Relaxed structures: Cs2WCl6

In Cs2WCl6, every Cs atom was replaced by K or Rb. Each began in the structure of Cs2WCl6, and the atoms and the lattice relaxed within its symmetry.

Cs2WCl6 (Fm-3m), relaxed in PBE (VASP):
{"group": "Fm-3m", "cell": {"a": 10.546}, "sites": [["Cl", "24e", 0, 0, 0.2267], ["Cs", "8c", 0.25, 0.25, 0.25], ["W", "4a", 0, 0, 0]]}

Cs2WCl6 (Fm-3m), relaxed in PW91 (Quantum ESPRESSO):
{"group": "Fm-3m", "cell": {"a": 10.542}, "sites": [["Cl", "24e", 0, 0, 0.2268], ["Cs", "8c", 0.25, 0.25, 0.25], ["W", "4a", 0, 0, 0]]}

K2WCl6 (Fm-3m), unstable to distortion according to a learned potential, relaxed in PBE (VASP):
{"group": "Fm-3m", "cell": {"a": 9.99}, "sites": [["Cl", "24e", 0, 0, 0.2385], ["K", "8c", 0.25, 0.25, 0.25], ["W", "4a", 0, 0, 0]]}

K2WCl6 (Fm-3m), unstable to distortion according to a learned potential, relaxed in PW91 (Quantum ESPRESSO):
{"group": "Fm-3m", "cell": {"a": 9.975}, "sites": [["Cl", "24e", 0, 0, 0.2388], ["K", "8c", 0.25, 0.25, 0.25], ["W", "4a", 0, 0, 0]]}

Rb2WCl6 (Fm-3m), relaxed in PW91 (Quantum ESPRESSO):
{"group": "Fm-3m", "cell": {"a": 10.205}, "sites": [["Cl", "24e", 0, 0, 0.2339], ["Rb", "8c", 0.25, 0.25, 0.25], ["W", "4a", 0, 0, 0]]}

Rb2WCl6 (Fm-3m), held on the lattice of Cs2WCl6, relaxed in PBE (VASP):
{"group": "Fm-3m", "cell": {"a": 10.546}, "sites": [["Cl", "24e", 0, 0, 0.2268], ["Rb", "8c", 0.25, 0.25, 0.25], ["W", "4a", 0, 0, 0]]}

Rb2WCl6 (Fm-3m), held on the lattice of Cs2WCl6, relaxed in PW91 (Quantum ESPRESSO):
{"group": "Fm-3m", "cell": {"a": 10.542}, "sites": [["Cl", "24e", 0, 0, 0.2269], ["Rb", "8c", 0.25, 0.25, 0.25], ["W", "4a", 0, 0, 0]]}
